Relaxed structures: MgTi2O5

Biaxial strain was applied to MgTi2O5 in the (001) plane. Positive strain is tensile. The atoms and the rest of the lattice relaxed, so that the only stress is the imposed one.

MgTi2O5 (Cmcm), +1% biaxial strain in the (001) plane, relaxed in PBE (VASP):
{"group": "Cmcm", "cell": {"a": 3.792, "b": 9.912, "c": 10.04}, "sites": [["Mg", "4c", 0, 0.1968, 0.75], ["O", "4c", 0, 0.2164, 0.25], ["O", "8f", 0, 0.0456, 0.6134], ["O", "8f", 0, 0.3139, 0.5622], ["Ti", "8f", 0, 0.1323, 0.0668]]}

MgTi2O5 (Cmcm), +2% biaxial strain in the (001) plane, relaxed in PBE (VASP):
{"group": "Cmcm", "cell": {"a": 3.83, "b": 10.01, "c": 9.971}, "sites": [["Mg", "4c", 0, 0.1976, 0.75], ["O", "4c", 0, 0.2162, 0.25], ["O", "8f", 0, 0.045, 0.6139], ["O", "8f", 0, 0.3139, 0.5619], ["Ti", "8f", 0, 0.132, 0.0663]]}

MgTi2O5 (Cmcm), +3% biaxial strain in the (001) plane, relaxed in PBE (VASP):
{"group": "Cmcm", "cell": {"a": 3.867, "b": 10.108, "c": 9.907}, "sites": [["Mg", "4c", 0, 0.1985, 0.75], ["O", "4c", 0, 0.2157, 0.25], ["O", "8f", 0, 0.0444, 0.6142], ["O", "8f", 0, 0.3137, 0.5617], ["Ti", "8f", 0, 0.1318, 0.0659]]}

MgTi2O5 (Cmcm), +3% biaxial strain in the (001) plane, other dimensions held, relaxed in PBE (VASP):
{"group": "Cmcm", "cell": {"a": 3.867, "b": 10.108, "c": 10.116}, "sites": [["Mg", "4c", 0, 0.1972, 0.75], ["O", "4c", 0, 0.2141, 0.25], ["O", "8f", 0, 0.0444, 0.6125], ["O", "8f", 0, 0.3131, 0.5622], ["Ti", "8f", 0, 0.1318, 0.0667]]}
